Relaxed structures: HfZrTiN3

Biaxial strain was applied to HfZrTiN3 in the (001) plane. Positive strain is tensile. Indices refer to the conventional cell of the ordered crystal (Imm2). The atoms and the rest of the lattice relaxed, so that the only stress is the imposed one.

HfZrTiN3 (Imm2), -1.5% biaxial strain in the (001) plane, relaxed in PBEsol (VASP):
{"group": "Imm2", "cell": {"a": 3.087, "b": 4.373, "c": 9.508}, "sites": [["Hf", "2a", 0, 0, 0.0016], ["N", "2b", 0, 0.5, 0.0073], ["N", "2b", 0, 0.5, 0.3314], ["N", "2b", 0, 0.5, 0.6616], ["Ti", "2a", 0, 0, 0.6682], ["Zr", "2a", 0, 0, 0.3299]]}

HfZrTiN3 (Imm2), -0.75% biaxial strain in the (001) plane, relaxed in PBEsol (VASP):
{"group": "Imm2", "cell": {"a": 3.111, "b": 4.406, "c": 9.455}, "sites": [["Hf", "2a", 0, 0, 0.0013], ["N", "2b", 0, 0.5, 0.0072], ["N", "2b", 0, 0.5, 0.3314], ["N", "2b", 0, 0.5, 0.6617], ["Ti", "2a", 0, 0, 0.668], ["Zr", "2a", 0, 0, 0.3303]]}

HfZrTiN3 (Imm2), +0.75% biaxial strain in the (001) plane, relaxed in PBEsol (VASP):
{"group": "Imm2", "cell": {"a": 3.158, "b": 4.473, "c": 9.354}, "sites": [["Hf", "2a", 0, 0, 0.0008], ["N", "2b", 0, 0.5, 0.007], ["N", "2b", 0, 0.5, 0.3314], ["N", "2b", 0, 0.5, 0.662], ["Ti", "2a", 0, 0, 0.6677], ["Zr", "2a", 0, 0, 0.3312]]}

HfZrTiN3 (Imm2), +1.5% biaxial strain in the (001) plane, relaxed in PBEsol (VASP):
{"group": "Imm2", "cell": {"a": 3.181, "b": 4.506, "c": 9.308}, "sites": [["Hf", "2a", 0, 0, 0.0006], ["N", "2b", 0, 0.5, 0.0069], ["N", "2b", 0, 0.5, 0.3314], ["N", "2b", 0, 0.5, 0.6621], ["Ti", "2a", 0, 0, 0.6675], ["Zr", "2a", 0, 0, 0.3316]]}

HfZrTiN3 (Imm2), +1.5% biaxial strain in the (001) plane, other dimensions held, relaxed in PBEsol (VASP):
{"group": "Imm2", "cell": {"a": 3.181, "b": 4.506, "c": 9.403}, "sites": [["Hf", "2a", 0, 0, 0.001], ["N", "2b", 0, 0.5, 0.0066], ["N", "2b", 0, 0.5, 0.3319], ["N", "2b", 0, 0.5, 0.6618], ["Ti", "2a", 0, 0, 0.6676], ["Zr", "2a", 0, 0, 0.331]]}
